Relaxed structures: HfZr3O8

One point defect at a time was put into HfZr3O8: Zr vacancy (site 2 of 2); Hf-on-Zr antisite (site 2 of 2). The perfect cell has 24 atoms. Its lattice was held, and the atoms relaxed.

A neutral Zr vacancy (site 2 of 2) in HfZr3O8 (Amm2), 24-atom cell, spin-polarized, relaxed in PBEsol (Quantum ESPRESSO):
23
Lattice="0 7.1585 0 -7.1602 0 0 3.5801 -3.5792 5.1692" pbc="T T T"
Zr -7.153 0.008 0.001
Zr -3.587 0.008 0.001
Hf -7.147 3.567 0
Hf -3.594 3.567 0
O -3.828 1.792 1.117
O 0.248 1.792 1.117
O -3.344 5.357 1.213
O -0.236 5.357 1.213
O -1.79 0.083 1.279
O -1.79 3.478 1.264
O -5.37 3.77 1.345
O -5.37 -0.189 1.371
Zr -5.37 1.788 2.489
Zr 1.79 5.358 2.584
Zr -1.79 -1.781 2.68
O -3.772 -1.767 3.812
O 0.192 -1.767 3.812
O -3.489 1.771 3.896
O -0.091 1.771 3.896
O 1.79 3.36 3.941
O 1.79 0.257 3.974
O -1.79 3.825 4.047
O -1.79 -0.25 4.057

A neutral Hf-on-Zr antisite (site 2 of 2) in HfZr3O8 (Amm2), 24-atom cell, relaxed in PBEsol (Quantum ESPRESSO):
24
Lattice="0 7.1585 0 -7.1602 0 0 3.5801 -3.5792 5.1692" pbc="T T T"
Zr -3.58 0 0.005
Zr 0 0 0.005
O -3.571 1.796 1.043
O -0.009 1.796 1.043
O -3.576 5.363 1.04
O -0.004 5.363 1.04
O -5.37 0.001 1.54
O -1.79 0.005 1.546
O -5.37 3.579 1.534
O -1.79 3.574 1.54
Zr 1.79 -1.79 2.585
Hf -1.79 1.79 2.585
Zr 1.79 1.79 2.59
Zr -1.79 5.368 2.58
O -3.579 -1.776 3.632
O -0.001 -1.776 3.632
O -3.575 1.777 3.626
O -0.005 1.777 3.626
O -1.79 0.009 4.132
O 1.79 0.004 4.135
O -1.79 3.57 4.121
O 1.79 3.576 4.124
Hf -3.58 0 5.164
Hf 0 0 5.164
